Crystal record: ZrCo4Ga4Al4 (I4/mmm)

The starting structure is that of LuCu4Al8 (I4/mmm), with Cu replaced by Co, Lu replaced by Zr, and the Al on one of its sites replaced by Ga.

Method
VASP relaxed the atoms and the lattice in PBE, with PBE PAW potentials (Al, Co, Ga_d, Zr_sv), a 520 eV cutoff, Gaussian smearing of 0.1 eV and 6×6×6 k-points along the computed cell's own vectors. The spins are collinear and spin–orbit coupling is left out, so no moment has an orbital part. An atom's moment is the part within a sphere round it, so the atoms' moments needn't add up to the cell's.

Computing times, on virtual CPUs of a shared Intel Xeon server
Method | k-points | Work | Runs | Total CPU time
PBE (VASP) | 6×6×6 | 1 cell of 13 atoms, relaxed | 6 | 5 h
A total includes any relaxation, mostly from another method's geometry, and further runs for band edges, spin states, other properties or references, whose cells and meshes can differ.

The PBE formation energy is against the pure elements, each relaxed by the same method, and has no fitted corrections. In a test on known compounds, such values lay typically 0.05 eV per atom from measured enthalpies, and over 0.18 in one case of ten. It doesn't show whether the crystal is stable against other compounds.

Structure
The crystal is tetragonal (I4/mmm). Its 13-atom cell in POSCAR format:
ZrCo4Ga4Al4
1.0
-4.1968 4.1968 2.5673
4.1968 -4.1968 2.5673
4.1968 4.1968 -2.5673
Al Co Ga Zr
4 4 4 1
Direct
0.5 0.2776 0.7776
0.5 0.7224 0.2224
0.7224 0.5 0.2224
0.2776 0.5 0.7776
0 0 0.5
0.5 0.5 0.5
0.5 0 0
0 0.5 0
0 0.3346 0.3346
0 0.6654 0.6654
0.6654 0 0.6654
0.3346 0 0.3346
0 0 0

Spin moments in μB, in the same order of atoms:
PBE: 0.00 0.00 0.00 0.00 0.00 0.00 0.00 0.00 0.00 0.00 0.00 0.00 0.00

Results
Property | Method and value
Net spin moment of the 13-atom cell | PBE gives 0.00 μB
Formation energy | PBE gives −0.443 eV/atom
Volume | PBE gives 13.91 Å³ per atom

In PBE the state given has no atom with a moment of 0.1 μB or more, and no gap or one of under 0.1 eV. Its spins started with sizes of 2.5 μB on Co. The crystal was first relaxed from a start with parallel spins, and two other patterns of signs were then tried at that geometry. Both ended with much the same moments as the first. An order that wasn't tried may lie lower. The relaxation kept the symmetry of the atoms and their starting spins. Any distortions of under 0.02 Å were then averaged out.